Relaxed structures: Au4In3Sb

The In and Sb atoms of Au4In3Sb were arranged in different patterns on the sites that they share. All patterns used one cell of 16 atoms with 8 of these sites, and the atoms and the lattice relaxed.

Au4In3Sb (Fmmm), relaxed in r2SCAN (VASP):
{"group": "Fmmm", "cell": {"a": 8.032, "b": 8.06, "c": 11.36}, "sites": [["Au", "8e", 0.25, 0.25, 0], ["Au", "8i", 0, 0, 0.247], ["In", "4a", 0, 0, 0], ["In", "8f", 0.25, 0.25, 0.25], ["Sb", "4b", 0, 0, 0.5]]}

Au4In3Sb (Fmmm), relaxed in PBEsol (GPAW):
{"group": "Fmmm", "cell": {"a": 7.945, "b": 7.997, "c": 11.24}, "sites": [["Au", "8e", 0.25, 0.25, 0], ["Au", "8i", 0, 0, 0.2469], ["In", "4a", 0, 0, 0], ["In", "8f", 0.25, 0.25, 0.25], ["Sb", "4b", 0, 0, 0.5]]}

Au4In3Sb (Cmmm), relaxed in r2SCAN (VASP):
{"group": "Cmmm", "cell": {"a": 7.545, "b": 11.379, "c": 4.257}, "sites": [["Au", "4g", 0.2492, 0.5, 0], ["Au", "4j", 0, 0.2492, 0.5], ["In", "2d", 0, 0, 0.5], ["In", "4e", 0.25, 0.25, 0], ["Sb", "2c", 0, 0.5, 0.5]]}

Au4In3Sb (Cmmm), relaxed in PBEsol (GPAW) (doubtful: it relaxed to a cell whose proportions differ from the given one's by over 8%):
{"group": "Cmmm", "cell": {"a": 7.401, "b": 11.284, "c": 4.247}, "sites": [["Au", "4g", 0.249, 0, 0], ["Au", "4j", 0, 0.2495, 0.5], ["In", "2d", 0, 0, 0.5], ["In", "4e", 0.25, 0.25, 0], ["Sb", "2c", 0, 0.5, 0.5]]}

Au4In3Sb (Pmmm), relaxed in r2SCAN (VASP):
{"group": "Pmmm", "cell": {"a": 4.187, "b": 5.702, "c": 7.683}, "sites": [["Au", "1b", 0.5, 0, 0], ["Au", "1d", 0.5, 0, 0.5], ["Au", "2r", 0, 0.5, 0.2483], ["In", "1f", 0.5, 0.5, 0], ["In", "2q", 0, 0, 0.2481], ["Sb", "1h", 0.5, 0.5, 0.5]]}

Au4In3Sb (Pmmm), relaxed in PBEsol (GPAW) (doubtful: it relaxed to a cell whose proportions differ from the given one's by over 8%):
{"group": "Pmmm", "cell": {"a": 4.214, "b": 5.657, "c": 7.453}, "sites": [["Au", "1b", 0.5, 0, 0], ["Au", "1d", 0.5, 0, 0.5], ["Au", "2r", 0, 0.5, 0.2468], ["In", "1f", 0.5, 0.5, 0], ["In", "2q", 0, 0, 0.2488], ["Sb", "1h", 0.5, 0.5, 0.5]]}

Au4In3Sb (P2/c), unstable to distortion according to a learned potential, relaxed in PBEsol (GPAW) (doubtful: it relaxed to a cell whose proportions differ from the given one's by over 8%):
{"group": "P2/c", "cell": {"a": 6.718, "b": 8.622, "c": 6.448, "beta": 114.48}, "sites": [["Au", "4g", 0.2094, 0.1584, 0.4383], ["Au", "4g", 0.294, 0.3421, 0.0666], ["In", "2e", 0, 0.4507, 0.25], ["In", "2f", 0.5, 0.047, 0.25], ["In", "2f", 0.5, 0.3681, 0.75], ["Sb", "2e", 0, 0.1415, 0.75]]}
